Relaxed structures: InGaN2

One point defect at a time was put into InGaN2: N vacancy (site 3 of 5); N vacancy (site 4 of 5). The perfect cell has 32 atoms. Its lattice was held, and the atoms relaxed.

InGaN2 (Amm2), relaxed in r2SCAN+D4:
{"group": "Amm2", "cell": {"a": 3.332, "b": 13.427, "c": 9.453}, "sites": [["Ga", "4d", 0, 0.1322, 0.1267], ["Ga", "4e", 0.5, 0.2463, 0.8734], ["In", "2b", 0.5, 0, 0.353], ["In", "2b", 0.5, 0, 0.8946], ["In", "4d", 0, 0.1283, 0.622], ["N", "2a", 0, 0, 0.0376], ["N", "2a", 0, 0, 0.4913], ["N", "4d", 0, 0.2415, 0.988], ["N", "4e", 0.5, 0.1275, 0.7609], ["N", "4e", 0.5, 0.1406, 0.2407]]}

A neutral N vacancy (site 3 of 5) in InGaN2 (Amm2), 32-atom cell, relaxed in r2SCAN:
{"group": "Imm2", "cell": {"a": 6.681, "b": 13.471, "c": 9.484}, "sites": [["Ga", "4d", 0, 0.1309, 0.1269], ["Ga", "4d", 0, 0.3697, 0.6294], ["Ga", "8e", 0.2484, 0.246, 0.8725], ["In", "4c", 0.2363, 0, 0.3643], ["In", "4c", 0.2498, 0, 0.893], ["In", "4d", 0, 0.1242, 0.6156], ["In", "4d", 0, 0.3708, 0.121], ["N", "2a", 0, 0, 0.0357], ["N", "2b", 0, 0.5, 0.5356], ["N", "2b", 0, 0.5, 0.9907], ["N", "4d", 0, 0.2403, 0.988], ["N", "4d", 0, 0.2587, 0.4878], ["N", "8e", 0.2478, 0.1273, 0.7579], ["N", "8e", 0.2488, 0.1389, 0.243]]}

A neutral N vacancy (site 3 of 5) in InGaN2 (Amm2), 32-atom cell, relaxed in PBEsol:
{"group": "Imm2", "cell": {"a": 6.677, "b": 13.445, "c": 9.473}, "sites": [["Ga", "4d", 0, 0.1301, 0.3705], ["Ga", "4d", 0, 0.3692, 0.8731], ["Ga", "8e", 0.2483, 0.2538, 0.1272], ["In", "4c", 0.236, 0.5, 0.6351], ["In", "4c", 0.2498, 0.5, 0.1074], ["In", "4d", 0, 0.1291, 0.8788], ["In", "4d", 0, 0.3762, 0.3847], ["N", "2a", 0, 0, 0.0091], ["N", "2a", 0, 0, 0.4652], ["N", "2b", 0, 0.5, 0.9651], ["N", "4d", 0, 0.2414, 0.5121], ["N", "4d", 0, 0.2596, 0.0118], ["N", "8e", 0.2476, 0.3727, 0.2423], ["N", "8e", 0.2487, 0.3615, 0.7568]]}

A neutral N vacancy (site 3 of 5) in InGaN2 (Amm2), 32-atom cell, relaxed in r2SCAN+D4:
{"group": "Imm2", "cell": {"a": 6.663, "b": 13.427, "c": 9.453}, "sites": [["Ga", "4d", 0, 0.131, 0.127], ["Ga", "4d", 0, 0.3696, 0.6296], ["Ga", "8e", 0.2484, 0.2458, 0.8726], ["In", "4c", 0.2358, 0, 0.3641], ["In", "4c", 0.2498, 0, 0.8933], ["In", "4d", 0, 0.1236, 0.615], ["In", "4d", 0, 0.3709, 0.1209], ["N", "2a", 0, 0, 0.0361], ["N", "2b", 0, 0.5, 0.5361], ["N", "2b", 0, 0.5, 0.9903], ["N", "4d", 0, 0.2402, 0.988], ["N", "4d", 0, 0.2588, 0.4879], ["N", "8e", 0.2476, 0.1272, 0.7578], ["N", "8e", 0.2487, 0.139, 0.2431]]}

A neutral N vacancy (site 4 of 5) in InGaN2 (Amm2), 32-atom cell, relaxed in r2SCAN:
31
Lattice="6.6809 0 0 3.3404 -6.7355 -4.7419 -3.3404 6.7355 -4.7419" pbc="T T T"
N 3.362 -0.028 -9.166
N 6.659 -0.028 -9.166
Ga 3.332 -1.766 -8.238
Ga 6.689 -1.766 -8.238
N 5.011 -1.904 -7.176
N 1.67 -1.827 -7.161
N 5.011 1.871 -7.165
In 1.67 0.255 -6.262
In 5.011 -0.022 -6.084
Ga 5.011 -3.445 -5.932
Ga 8.351 -3.399 -5.944
Ga -1.67 3.422 -5.939
Ga 1.67 3.521 -5.821
N 3.346 -3.527 -4.834
N 6.675 -3.527 -4.834
N 0.046 0.006 -4.844
N 3.294 0.006 -4.844
N -0.014 3.493 -4.827
N 3.354 3.493 -4.827
In 3.314 -1.736 -3.62
In 6.708 -1.736 -3.62
In 0.005 1.713 -3.584
In 3.336 1.713 -3.584
Ga 3.266 -5.02 -3.549
Ga 6.755 -5.02 -3.549
N 5.011 -1.778 -2.317
N 1.67 -1.734 -2.274
N 1.67 1.708 -2.267
N 5.011 1.736 -2.275
In 5.011 -0.016 -1.065
In 1.67 -0.013 -1.015

A neutral N vacancy (site 4 of 5) in InGaN2 (Amm2), 32-atom cell, relaxed in PBEsol:
31
Lattice="6.6772 0 0 3.3386 -6.7223 -4.7365 -3.3386 6.7223 -4.7365" pbc="T T T"
N 3.359 -0.027 -9.16
N 6.657 -0.027 -9.16
Ga 3.332 -1.762 -8.23
Ga 6.684 -1.762 -8.23
N 5.008 -1.896 -7.169
N 1.669 -1.821 -7.154
N 5.008 1.864 -7.156
In 1.669 0.25 -6.251
In 5.008 -0.021 -6.074
Ga 5.008 -3.433 -5.923
Ga 8.346 -3.39 -5.933
Ga -1.669 3.411 -5.93
Ga 1.669 3.498 -5.823
N 3.345 -3.516 -4.827
N 6.671 -3.516 -4.827
N 0.047 0.006 -4.839
N 3.291 0.006 -4.839
N -0.013 3.482 -4.823
N 3.352 3.482 -4.823
In 3.312 -1.731 -3.614
In 6.704 -1.731 -3.614
In 0.004 1.71 -3.578
In 3.335 1.71 -3.578
Ga 3.267 -5.009 -3.544
Ga 6.749 -5.009 -3.544
N 5.008 -1.775 -2.317
N 1.669 -1.729 -2.271
N 1.669 1.706 -2.266
N 5.008 1.732 -2.271
In 5.008 -0.018 -1.064
In 1.669 -0.012 -1.016

A neutral N vacancy (site 4 of 5) in InGaN2 (Amm2), 32-atom cell, relaxed in r2SCAN+D4:
31
Lattice="6.6634 0 0 3.3317 -6.7137 -4.7264 -3.3317 6.7137 -4.7264" pbc="T T T"
N 3.353 -0.028 -9.131
N 6.642 -0.028 -9.131
Ga 3.324 -1.763 -8.21
Ga 6.671 -1.763 -8.21
N 4.998 -1.901 -7.154
N 1.666 -1.821 -7.137
N 4.998 1.867 -7.142
In 1.666 0.259 -6.248
In 4.998 -0.022 -6.068
Ga 4.998 -3.434 -5.911
Ga 8.329 -3.388 -5.922
Ga -1.666 3.411 -5.919
Ga 1.666 3.499 -5.81
N 3.338 -3.515 -4.818
N 6.657 -3.515 -4.818
N 0.048 0.007 -4.834
N 3.284 0.007 -4.834
N -0.013 3.48 -4.814
N 3.344 3.48 -4.814
In 3.305 -1.727 -3.61
In 6.691 -1.727 -3.61
In 0.004 1.707 -3.572
In 3.327 1.707 -3.572
Ga 3.261 -5 -3.533
Ga 6.734 -5 -3.533
N 4.998 -1.773 -2.31
N 1.666 -1.726 -2.266
N 1.666 1.701 -2.26
N 4.998 1.729 -2.266
In 4.998 -0.018 -1.058
In 1.666 -0.013 -1.008
